Trigonal CaHfS3 from first principles

This crystal was modelled from CaZrS3 (R32; itself made from Y2O3 by substitution) by replacing Zr by Hf.

Method
VASP relaxed the cell in PBE, with PBE PAW potentials (S, Ca_sv, Hf_pv), a 450 eV cutoff, Gaussian smearing of 0.02 eV. That geometry also served for G0W0@PBE (VASP) and r2SCAN (GPAW). A copy was also relaxed with the machine-learned potential PET-MAD-S 1.6+D3(BJ).

Computing times, on virtual CPUs of a shared server
Method | k-points | One run
PBE (VASP) | 5×5×5 | not given
r2SCAN (GPAW) | 5×5×5 | 11 min on 4 CPUs
HSE06@PBE (GPAW) | 3×3×3 | 4.6 min on 2 CPUs
G0W0@PBE (VASP) | 2×2×2 | not given
PET-MAD-S 1.6+D3(BJ) | n/a | 1 s on 1 CPU
One run is the wall time to compute the 10-atom cell from scratch, at fixed geometry with those k-points, plus any analysis of its bands, orbitals and charges, which differs between methods.

The G0W0@PBE gap is rough, as its k-mesh is coarse. The formation energy's elemental references include the S8 molecule.

Structure
The crystal is trigonal, R32 (No. 155, hexagonal axes), with a = 6.780 Å, c = 17.854 Å. Its sites are S 9e (0, 0.7180, 1/2), 9d (0, 0.3404, 0); Ca 6c (0, 0, 0.1000); Hf 6c (0, 0, 0.4040). Ca has 6 S at 2.73 to 2.92 Å; Hf has 6 S at 2.57 Å.

Stability
At 0 K, PBE finds no imaginary vibration at the zone centre.

Properties
Property | Method and value
Band gap (eV) | PBE gives 1.74, G0W0@PBE gives 2.81, r2SCAN gives 2.07
Formation energy (eV/atom) | PBE gives −1.723, PET-MAD-S 1.6+D3(BJ) gives −2.089
Volume per atom (Å³) | PBE gives 23.69, PET-MAD-S 1.6+D3(BJ) gives 23.07
Bulk modulus (GPa) | PBE gives 69, PET-MAD-S 1.6+D3(BJ) gives 76
Shear modulus (GPa) | PBE gives 28, PET-MAD-S 1.6+D3(BJ) gives 32

In PBE the gap is direct; the valence edge is mainly S p; the conduction edge is mainly Hf d.